Relaxed structures: BVCGe

Sheets with different numbers of (0001) layers were taken from layered BVCGe, stacked as in the bulk. Indices refer to the conventional cell of the ordered crystal (R3m). Each sheet stands free in vacuum, and its atoms and in-plane lattice relaxed.

A sheet of BVCGe (R3m), 1 layer, relaxed in PBE+D3(BJ) (VASP):
4
Lattice="2.7322 0 0 -1.3661 2.3661 0 0 0 17.2171" pbc="T T F"
Ge 0 0 6.492
V 1.366 0.789 8.782
B 0 1.577 10.648
C 1.366 0.789 10.719

A sheet of BVCGe (R3m), 2 layers, relaxed in PBE+D3(BJ) (VASP):
8
Lattice="2.7282 0 0 -1.3641 2.3627 0 0 0 24.6357" pbc="T T F"
Ge 0 0 6.52
V 1.364 0.788 8.808
C 1.364 0.788 10.747
B 0 1.575 10.671
Ge 0 1.575 13.864
V 0 0 16.178
C 0 0 18.118
B 1.364 0.788 18.051

A sheet of BVCGe (R3m), 3 layers, relaxed in PBE+D3(BJ) (VASP):
12
Lattice="2.7271 0 0 -1.3636 2.3618 0 0 0 32.0544" pbc="T T F"
Ge 0 0 6.611
V 1.364 0.787 8.899
C 1.364 0.787 10.839
B 0 1.575 10.763
Ge 0 1.575 13.893
V 0 0 16.201
C 0 0 18.141
B 1.364 0.787 18.068
Ge 1.364 0.787 21.193
V 0 1.575 23.508
B 0 0 25.381
C 0 1.575 25.449

A sheet of BVCGe (R3m), 4 layers, relaxed in PBE+D3(BJ) (VASP):
16
Lattice="2.7266 0 0 -1.3633 2.3613 0 0 0 39.473" pbc="T T F"
Ge 0 0 6.7
V 1.363 0.787 8.989
C 1.363 0.787 10.928
B 0 1.574 10.853
Ge 0 1.574 13.981
V 0 0 16.29
C 0 0 18.23
B 1.363 0.787 18.158
Ge 1.363 0.787 21.224
V 0 1.574 23.534
B 0 0 25.401
C 0 1.574 25.474
Ge 0 0 28.523
V 1.363 0.787 30.838
B 0 1.574 32.711
C 1.363 0.787 32.779
